Monoclinic ZrGeSi4O12 from first principles

ZrGeSi4O12 was derived from GeSi2O6 (C2; itself made from SiO2 by substitution) by replacing 50% of the Ge by Sn in an ordered pattern, then replacing Sn by Zr.

PBEsol: plane-wave DFT (VASP), gave the structure
MACE-MPA-0+D3(BJ): machine-learned potential, relaxed for itself

Computing times, on virtual CPUs of a shared server
Method | k-points | One run
PBEsol (VASP) | 5×5×2 | 3.1 min on 2 CPUs
MACE-MPA-0+D3(BJ) | n/a | under 1 s on 1 CPU
One run is the wall time to compute the 18-atom cell from scratch, at fixed geometry with those k-points, plus any analysis of its bands, orbitals and charges, which differs between methods.

The crystal is monoclinic (C2). Its primitive cell in POSCAR format:
ZrGeSi4O12
1.0
0 -4.9056 0
-4.5977 2.4528 0.0182
0.0438 0 -11.3136
O Si Zr Ge
12 4 1 1
Direct
0.7573 0.1693 0.6031
0.7529 0.1509 0.1276
0.3823 0.2983 0.9221
0.3762 0.2574 0.4354
0.8649 0.5556 0.7757
0.8637 0.5542 0.2974
0.6021 0.8491 0.8724
0.588 0.8307 0.3969
0.3095 0.4458 0.7026
0.3092 0.4444 0.2243
0.1188 0.7426 0.5646
0.084 0.7017 0.0779
0.0105 0.4776 0.6594
0.0003 0.4626 0.1822
0.5377 0.5374 0.8178
0.5328 0.5224 0.3406
0.4494 0 0
0.4606 0 0.5

Zr has 4 O at 1.95 Å; Si has 4 O at 1.62 to 1.63 Å; Ge has 4 O at 1.74 Å.

Property | PBEsol | MACE-MPA-0+D3(BJ)
Band gap (eV) | 4.74 | n/a
Formation energy (eV/atom) | −2.727 | −2.816
Volume per atom (Å³) | 14.18 | 13.57
Bulk modulus (GPa) | n/a | 34
Harmonic-mean electron mass (m_e) | 0.634 | n/a

In PBEsol the gap is indirect; the valence edge is mainly O p; the conduction edge is mainly O s and Ge s.

At 0 K, MACE-MPA-0+D3(BJ) finds no imaginary vibration in a supercell of 72 atoms.